Relaxed structures: InGa3TeSe3

In InGa3TeSe3, one Ga atom in 12 (next to 1 Ga, 2 Se and 1 Te) was replaced by Al or Zn. All runs used one cell of 32 atoms, in which the atoms and the lattice relaxed.

InGa3TeSe3 (P1), relaxed in r2SCAN+D3(BJ):
32
Lattice="-8.4586 5.8293 0.0794 -7.6183 -1.9456 -6.6124 -0.8435 -7.7742 6.6906" pbc="T T T"
Se -10.113 -0.002 -5.823
Se -13.892 1.94 -5.206
Ga -9.439 -3.89 -3.43
Ga -9.438 -0.002 -3.429
In -6.887 -3.888 -3.115
In -6.886 -0.001 -3.114
Se -10.63 -1.945 -2.429
Se -10.63 1.942 -2.429
Te -5.483 -1.944 -1.728
Te -13.943 -0.002 -1.649
Ga -1.225 -0.001 -0.169
Ga -9.686 -5.833 -0.09
Ga -9.686 -1.946 -0.09
Ga -9.685 1.941 -0.089
Ga -7.238 -5.833 0.221
Ga -7.238 -1.946 0.221
Ga -7.237 1.942 0.222
Ga -15.698 -3.891 0.3
Se -2.495 -1.944 0.789
Se -10.956 -3.889 0.868
Se -10.955 -0.002 0.868
Se -6.276 -7.777 1.405
Se -6.275 -3.889 1.406
Se -6.274 -0.002 1.406
Ga -10.281 -3.889 3.261
Ga -10.28 -0.002 3.262
In -7.729 -3.887 3.577
In -7.728 0 3.577
Se -3.013 -3.887 4.183
Se -11.472 -1.945 4.262
Te -6.326 -5.831 4.963
Te -6.325 -1.944 4.963

InGa3TeSe3 (P1), relaxed in rVV10:
32
Lattice="-8.3628 5.9745 0.1112 -7.5084 -1.9939 -6.7538 -0.8583 -7.9689 6.8651" pbc="T T T"
Se -10.066 -0.001 -5.935
Se -13.628 1.988 -5.287
Ga -9.354 -3.986 -3.492
Ga -9.353 -0.002 -3.492
In -6.75 -3.986 -3.18
In -6.749 -0.001 -3.18
Se -10.567 -1.993 -2.46
Se -10.566 1.991 -2.46
Te -5.352 -1.994 -1.746
Te -13.715 -0.004 -1.635
Ga -1.258 0 -0.161
Ga -9.623 -5.979 -0.05
Ga -9.623 -1.995 -0.05
Ga -9.622 1.99 -0.05
Ga -7.122 -5.979 0.264
Ga -7.122 -1.995 0.264
Ga -7.121 1.989 0.264
Ga -15.486 -3.989 0.375
Se -2.559 -1.992 0.818
Se -10.923 -3.986 0.93
Se -10.922 -0.002 0.93
Se -6.123 -7.971 1.467
Se -6.122 -3.987 1.467
Se -6.121 -0.003 1.467
Ga -10.21 -3.987 3.373
Ga -10.209 -0.002 3.373
In -7.606 -3.986 3.685
In -7.605 -0.002 3.685
Se -3.059 -3.984 4.294
Se -11.423 -1.994 4.405
Te -6.209 -5.978 5.119
Te -6.208 -1.994 5.119

InGa3TeSe3 (P1), relaxed in r2SCAN+D3(BJ)+SOC:
32
Lattice="-8.4555 5.8317 0.0771 -7.6154 -1.9436 -6.6144 -0.84 -7.7754 6.6916" pbc="T T T"
Se -10.11 0.001 -5.826
Se -13.886 1.944 -5.209
Ga -9.435 -3.887 -3.433
Ga -9.435 0.001 -3.433
In -6.883 -3.888 -3.114
In -6.883 0 -3.114
Se -10.627 -1.943 -2.432
Se -10.627 1.945 -2.432
Te -5.477 -1.944 -1.729
Te -13.933 0 -1.652
Ga -1.226 0 -0.17
Ga -9.681 -5.831 -0.093
Ga -9.681 -1.944 -0.093
Ga -9.681 1.944 -0.093
Ga -7.233 -5.832 0.221
Ga -7.233 -1.945 0.221
Ga -7.233 1.943 0.221
Ga -15.689 -3.888 0.298
Se -2.495 -1.944 0.788
Se -10.95 -3.887 0.866
Se -10.95 0.001 0.866
Se -6.27 -7.776 1.405
Se -6.27 -3.888 1.405
Se -6.27 0 1.405
Ga -10.275 -3.887 3.259
Ga -10.275 0.001 3.259
In -7.723 -3.888 3.577
In -7.723 0 3.577
Se -3.011 -3.887 4.183
Se -11.467 -1.943 4.26
Te -6.317 -5.831 4.963
Te -6.317 -1.944 4.963

InGa3TeSe3 (P1), relaxed in HSE06+D3(BJ):
32
Lattice="-8.1815 5.7749 0.0978 -7.354 -1.928 -6.5397 -0.8313 -7.7022 6.6362" pbc="T T T"
Se -9.857 -0.002 -5.755
Se -13.327 1.921 -5.123
Ga -9.16 -3.854 -3.388
Ga -9.159 -0.003 -3.388
In -6.619 -3.853 -3.085
In -6.618 -0.001 -3.084
Se -10.345 -1.928 -2.39
Se -10.344 1.923 -2.39
Te -5.232 -1.927 -1.698
Te -13.415 -0.004 -1.6
Ga -1.228 0 -0.16
Ga -9.412 -5.779 -0.063
Ga -9.411 -1.928 -0.063
Ga -9.41 1.923 -0.062
Ga -6.966 -5.779 0.248
Ga -6.965 -1.927 0.249
Ga -6.964 1.924 0.249
Ga -15.149 -3.855 0.346
Se -2.504 -1.926 0.784
Se -10.688 -3.853 0.881
Se -10.687 -0.002 0.882
Se -5.976 -7.705 1.416
Se -5.975 -3.853 1.416
Se -5.974 -0.002 1.417
Ga -9.989 -3.854 3.249
Ga -9.988 -0.003 3.249
In -7.449 -3.852 3.552
In -7.448 -0.001 3.553
Se -2.992 -3.851 4.149
Se -11.174 -1.928 4.247
Te -6.063 -5.778 4.939
Te -6.062 -1.927 4.939

Al substituting for Ga (next to 1 Ga, 2 Se and 1 Te) in InGa3TeSe3 (P1), 1 in 12, relaxed in r2SCAN+D3(BJ):
32
Lattice="-8.4682 5.8298 0.0773 -7.6276 -1.9445 -6.6097 -0.8425 -7.7741 6.6867" pbc="T T T"
Se -10.129 -0.008 -5.829
Se -13.899 1.929 -5.197
Ga -9.461 -3.89 -3.444
Ga -9.458 0.003 -3.444
In -6.91 -3.882 -3.107
In -6.906 -0.006 -3.107
Se -10.642 -1.941 -2.435
Se -10.643 1.945 -2.431
Te -5.491 -1.945 -1.725
Te -13.967 0 -1.654
Ga -1.164 0 -0.169
Ga -9.708 -5.842 -0.089
Ga -9.698 -1.943 -0.098
Ga -9.708 1.951 -0.088
Ga -7.258 -5.826 0.212
Ga -7.252 -1.945 0.221
Ga -7.257 1.934 0.212
Al -15.6 -3.89 0.334
Se -2.502 -1.936 0.781
Se -10.965 -3.887 0.863
Se -10.968 -0.001 0.862
Se -6.271 -7.763 1.412
Se -6.295 -3.89 1.408
Se -6.293 -0.001 1.408
Ga -10.305 -3.876 3.261
Ga -10.304 -0.013 3.258
In -7.751 -3.886 3.581
In -7.751 -0.004 3.579
Se -3.014 -3.89 4.178
Se -11.496 -1.943 4.264
Te -6.302 -1.945 4.937
Te -6.339 -5.833 4.957

Al substituting for Ga (next to 1 Ga, 2 Se and 1 Te) in InGa3TeSe3 (P1), 1 in 12, relaxed in rVV10:
32
Lattice="-8.3821 5.9693 0.1124 -7.5243 -1.9916 -6.7449 -0.8608 -7.9614 6.8574" pbc="T T T"
Se -10.084 -0.011 -5.937
Se -13.66 1.986 -5.272
Ga -9.386 -3.985 -3.5
Ga -9.382 0.003 -3.501
In -6.784 -3.975 -3.164
In -6.779 -0.006 -3.165
Se -10.588 -1.988 -2.462
Se -10.591 1.991 -2.458
Te -5.365 -1.992 -1.736
Te -13.753 -0.001 -1.635
Ga -1.173 0 -0.157
Ga -9.643 -1.99 -0.055
Ga -9.657 -5.984 -0.047
Ga -9.656 1.998 -0.046
Ga -7.153 -5.966 0.251
Ga -7.143 -1.993 0.267
Ga -7.152 1.98 0.252
Al -15.402 -3.985 0.422
Se -2.561 -1.98 0.808
Se -10.943 -3.981 0.924
Se -10.946 -0.002 0.924
Se -6.136 -7.962 1.472
Se -6.149 -3.987 1.473
Se -6.146 0.002 1.472
Ga -10.248 -3.972 3.373
Ga -10.247 -0.013 3.371
In -7.644 -3.988 3.687
In -7.643 0.002 3.684
Se -3.071 -7.961 4.299
Se -3.067 -3.984 4.286
Te -6.227 -5.974 5.113
Te -6.217 -1.992 5.099

Al substituting for Ga (next to 1 Ga, 2 Se and 1 Te) in InGa3TeSe3 (P1), 1 in 12, relaxed in HSE06+D3(BJ):
32
Lattice="-8.2034 5.7735 0.0971 -7.3732 -1.9262 -6.5332 -0.8323 -7.6992 6.6295" pbc="T T T"
Se -9.884 -0.009 -5.758
Se -13.357 1.913 -5.111
Ga -9.192 -3.852 -3.397
Ga -9.187 0.002 -3.398
In -6.651 -3.844 -3.078
In -6.647 -0.006 -3.079
Se -10.368 -1.923 -2.393
Se -10.37 1.923 -2.389
Te -5.251 -1.927 -1.693
Te -13.46 0 -1.603
Ga -1.174 0 -0.159
Ga -9.443 -5.786 -0.061
Ga -9.434 -1.924 -0.068
Ga -9.443 1.933 -0.06
Ga -6.995 -5.771 0.24
Ga -6.99 -1.926 0.25
Ga -6.995 1.919 0.241
Al -15.088 -3.852 0.377
Se -2.512 -1.917 0.775
Se -10.708 -3.85 0.877
Se -10.711 -0.001 0.877
Se -5.983 -7.692 1.42
Se -6.007 -3.853 1.42
Se -6.005 0.001 1.42
Ga -10.026 -3.841 3.249
Ga -10.024 -0.013 3.247
In -7.485 -3.85 3.557
In -7.483 -0.003 3.556
Se -2.996 -3.853 4.143
Se -3.009 -7.699 4.152
Te -6.087 -5.777 4.931
Te -6.057 -1.926 4.916

Zn substituting for Ga (next to 1 Ga, 2 Se and 1 Te) in InGa3TeSe3 (P1), 1 in 12, relaxed in r2SCAN+D3(BJ):
32
Lattice="-8.3065 5.7791 0.1183 -7.4831 -1.9737 -6.6182 -0.8888 -7.7465 6.721" pbc="T T T"
Se -9.992 -0.027 -5.825
Se -13.578 1.82 -5.144
Ga -9.338 -3.916 -3.45
Ga -9.317 -0.019 -3.447
In -6.776 -3.922 -3.169
In -6.754 -0.023 -3.165
Se -10.482 -1.961 -2.416
Se -10.462 1.92 -2.396
Te -5.404 -1.982 -1.717
Te -13.728 -0.078 -1.58
Ga -1.128 0.003 -0.156
Ga -9.571 -1.965 -0.064
Ga -9.586 -5.86 -0.045
Ga -9.553 1.927 -0.034
Ga -7.136 -5.871 0.285
Ga -7.127 -1.974 0.258
Ga -7.102 1.923 0.296
Zn -15.387 -3.946 0.399
Se -2.528 -1.93 0.789
Se -10.839 -3.899 0.898
Se -10.823 -0.024 0.903
Se -6.181 -3.91 1.443
Se -6.161 -0.05 1.447
Se -6.145 -7.754 1.459
Ga -10.191 -3.878 3.302
Ga -10.172 -0.053 3.306
In -7.629 -3.867 3.619
In -7.611 -0.073 3.624
Se -3.012 -3.878 4.213
Se -11.371 -1.961 4.318
Te -6.279 -5.849 5.032
Te -6.193 -1.979 5.023

Zn substituting for Ga (next to 1 Ga, 2 Se and 1 Te) in InGa3TeSe3 (P1), 1 in 12, relaxed in rVV10:
32
Lattice="-8.2458 5.9285 0.1384 -7.4149 -2.0252 -6.7705 -0.8959 -7.9462 6.892" pbc="T T T"
Se -9.982 -0.027 -5.948
Se -13.394 1.864 -5.244
Ga -9.299 -4.018 -3.525
Ga -9.278 -0.016 -3.52
In -6.683 -4.022 -3.238
In -6.661 -0.024 -3.235
Se -10.46 -2.012 -2.458
Se -10.442 1.97 -2.435
Te -5.305 -2.032 -1.753
Te -13.572 -0.08 -1.597
Ga -1.128 0.004 -0.143
Ga -9.557 -6.012 -0.017
Ga -9.54 -2.015 -0.04
Ga -9.524 1.978 -0.006
Ga -7.052 -6.024 0.311
Ga -7.042 -2.026 0.285
Ga -7.018 1.972 0.322
Zn -15.213 -4.049 0.456
Se -2.587 -1.981 0.818
Se -10.838 -3.998 0.943
Se -10.822 -0.026 0.948
Se -6.028 -7.952 1.509
Se -6.064 -4.013 1.489
Se -6.044 -0.051 1.493
Ga -10.16 -3.977 3.401
Ga -10.141 -0.055 3.404
In -7.544 -3.975 3.712
In -7.526 -0.069 3.717
Se -3.105 -7.94 4.31
Se -3.058 -3.979 4.324
Te -6.187 -6 5.168
Te -6.114 -2.03 5.154

Zn substituting for Ga (next to 1 Ga, 2 Se and 1 Te) in InGa3TeSe3 (P1), 1 in 12, relaxed in r2SCAN+D3(BJ)+SOC:
32
Lattice="-8.3079 5.7864 0.1155 -7.4853 -1.9744 -6.6125 -0.8852 -7.7539 6.7123" pbc="T T T"
Se -9.996 -0.026 -5.822
Se -13.578 1.825 -5.145
Ga -9.338 -3.918 -3.449
Ga -9.318 -0.017 -3.446
In -6.777 -3.924 -3.165
In -6.756 -0.023 -3.162
Se -10.483 -1.961 -2.417
Se -10.463 1.923 -2.396
Te -5.403 -1.982 -1.72
Te -13.729 -0.074 -1.587
Ga -1.128 0.003 -0.157
Ga -9.572 -1.965 -0.067
Ga -9.586 -5.864 -0.048
Ga -9.554 1.931 -0.036
Ga -7.137 -5.874 0.283
Ga -7.129 -1.974 0.256
Ga -7.104 1.926 0.296
Zn -15.389 -3.947 0.396
Se -2.529 -1.932 0.786
Se -10.838 -3.901 0.893
Se -10.823 -0.023 0.899
Se -6.181 -3.912 1.438
Se -6.162 -0.048 1.443
Se -6.141 -7.759 1.452
Ga -10.189 -3.879 3.296
Ga -10.17 -0.052 3.3
In -7.628 -3.869 3.618
In -7.61 -0.073 3.622
Se -3.01 -3.881 4.206
Se -11.371 -1.961 4.309
Te -6.276 -5.854 5.02
Te -6.188 -1.98 5.013
